Relaxed structures: Fe2AlSi

In Fe2AlSi, every Al atom was replaced by Cd or In. Each began in the structure of Fe2AlSi, and the atoms and the lattice relaxed within its symmetry.

Fe2AlSi (P4/mmm), relaxed in PBEsol (our DFT code):
{"group": "P4/mmm", "cell": {"a": 2.778, "c": 5.58}, "sites": [["Al", "1c", 0.5, 0.5, 0], ["Fe", "2g", 0, 0, 0.2659], ["Si", "1d", 0.5, 0.5, 0.5]]}

Fe2AlSi (P4/mmm), relaxed in WC (GPAW):
{"group": "P4/mmm", "cell": {"a": 2.793, "c": 5.606}, "sites": [["Al", "1c", 0.5, 0.5, 0], ["Fe", "2g", 0, 0, 0.2656], ["Si", "1d", 0.5, 0.5, 0.5]]}

Fe2AlSi (P4/mmm), relaxed in r2SCAN-L (VASP):
{"group": "P4/mmm", "cell": {"a": 2.783, "c": 5.596}, "sites": [["Al", "1c", 0.5, 0.5, 0], ["Fe", "2g", 0, 0, 0.2651], ["Si", "1d", 0.5, 0.5, 0.5]]}

Fe2AlSi (P4/mmm), relaxed in HSE06 (our DFT code):
{"group": "P4/mmm", "cell": {"a": 2.762, "c": 5.562}, "sites": [["Al", "1c", 0.5, 0.5, 0], ["Fe", "2g", 0, 0, 0.2659], ["Si", "1d", 0.5, 0.5, 0.5]]}

Fe2CdSi (P4/mmm), spin-polarized, relaxed in WC (GPAW):
{"group": "P4/mmm", "cell": {"a": 2.786, "c": 6.563}, "sites": [["Cd", "1c", 0.5, 0.5, 0], ["Fe", "2g", 0, 0, 0.3025], ["Si", "1d", 0.5, 0.5, 0.5]]}

Fe2CdSi (P4/mmm), spin-polarized, relaxed in r2SCAN (VASP) (doubtful):
{"group": "P4/mmm", "cell": {"a": 2.745, "c": 7.172}, "sites": [["Cd", "1c", 0.5, 0.5, 0], ["Fe", "2g", 0, 0, 0.2951], ["Si", "1d", 0.5, 0.5, 0.5]]}

Fe2CdSi (P4/mmm), spin-polarized, relaxed in r2SCAN-L (VASP) (doubtful):
{"group": "P4/mmm", "cell": {"a": 2.779, "c": 6.838}, "sites": [["Cd", "1c", 0.5, 0.5, 0], ["Fe", "2g", 0, 0, 0.3044], ["Si", "1d", 0.5, 0.5, 0.5]]}

Fe2InSi (P4/mmm), spin-polarized, unstable to distortion according to a learned potential, relaxed in WC (GPAW):
{"group": "P4/mmm", "cell": {"a": 2.824, "c": 6.412}, "sites": [["Fe", "2g", 0, 0, 0.2994], ["In", "1c", 0.5, 0.5, 0], ["Si", "1d", 0.5, 0.5, 0.5]]}

Fe2InSi (P4/mmm), spin-polarized, unstable to distortion according to a learned potential, relaxed in r2SCAN (VASP) (doubtful):
{"group": "P4/mmm", "cell": {"a": 3.003, "c": 6.081}, "sites": [["Fe", "2g", 0, 0, 0.3102], ["In", "1c", 0.5, 0.5, 0], ["Si", "1d", 0.5, 0.5, 0.5]]}

Fe2InSi (P4/mmm), spin-polarized, unstable to distortion according to a learned potential, relaxed in r2SCAN-L (VASP):
{"group": "P4/mmm", "cell": {"a": 2.845, "c": 6.461}, "sites": [["Fe", "2g", 0, 0, 0.3045], ["In", "1c", 0.5, 0.5, 0], ["Si", "1d", 0.5, 0.5, 0.5]]}

Fe2InSi (P4/mmm), held on the lattice of Fe2AlSi, spin-polarized, relaxed in PBEsol (our DFT code):
{"group": "P4/mmm", "cell": {"a": 2.778, "c": 5.58}, "sites": [["Fe", "2g", 0, 0, 0.2833], ["In", "1c", 0.5, 0.5, 0], ["Si", "1d", 0.5, 0.5, 0.5]]}

Fe2InSi (P4/mmm), held on the lattice of Fe2AlSi, spin-polarized, relaxed in WC (GPAW):
{"group": "P4/mmm", "cell": {"a": 2.793, "c": 5.606}, "sites": [["Fe", "2g", 0, 0, 0.2827], ["In", "1c", 0.5, 0.5, 0], ["Si", "1d", 0.5, 0.5, 0.5]]}

Fe2InSi (P4/mmm), held on the lattice of Fe2AlSi, spin-polarized, relaxed in r2SCAN (VASP):
{"group": "P4/mmm", "cell": {"a": 2.777, "c": 5.584}, "sites": [["Fe", "2g", 0, 0, 0.2834], ["In", "1c", 0.5, 0.5, 0], ["Si", "1d", 0.5, 0.5, 0.5]]}

Fe2InSi (P4/mmm), held on the lattice of Fe2AlSi, spin-polarized, relaxed in r2SCAN-L (VASP):
{"group": "P4/mmm", "cell": {"a": 2.783, "c": 5.596}, "sites": [["Fe", "2g", 0, 0, 0.2838], ["In", "1c", 0.5, 0.5, 0], ["Si", "1d", 0.5, 0.5, 0.5]]}
